Crystal record: BaScSiH (P-6m2)

This crystal was modelled from BaAlSiH (P3m1) by replacing Al by Sc.

How was it computed?
The geometry is from PBEsol (VASP, 520 eV cutoff) under symmetry constraints. Values from the machine-learned potential PET-OMat-S and PBE (GPAW) follow a separate relaxation.

Computing times, on virtual CPUs of a shared server
Method | k-points | One run
PBEsol (VASP) | 11×11×8 | not given
PBE (GPAW) | 11×11×8 | 2 min on 2 CPUs
MS2 (VASP) | 11×11×8 | not given
PET-OMat-S | n/a | under 1 s on 1 CPU
One run is the wall time to compute the 4-atom cell from scratch, at fixed geometry with those k-points, plus any analysis of its bands, orbitals and charges, which differs between methods.

What does the calculation predict?
Property | Method and value
Formation energy (eV/atom) | PBEsol gives −0.474, PET-OMat-S gives −0.440, PBE gives −0.444
Volume per atom (Å³) | PBEsol gives 21.83, PET-OMat-S gives 22.73, PBE gives 22.74
Bulk modulus (GPa) | PET-OMat-S gives 45
Highest TO phonon at Γ (cm⁻¹) | PBEsol gives 755, PET-OMat-S gives 746

It has no band gap in PBEsol.

What is known of its stability?
At 0 K, PBEsol finds no imaginary vibration at the zone centre.

Where are the atoms?
The crystal is hexagonal (P-6m2). Its primitive cell in POSCAR format:
BaScSiH
1.0
4.6825 0 0
-2.3413 4.0552 0
0 0 4.5977
H Sc Si Ba
1 1 1 1
Direct
0.6667 0.3333 0.0358
0.6667 0.3333 0.5357
0.3333 0.6667 0.5357
0 0 0.0357

Ba has 3 H at 2.70 Å; Sc has 2 H at 2.30 and 3 Si at 2.70 Å.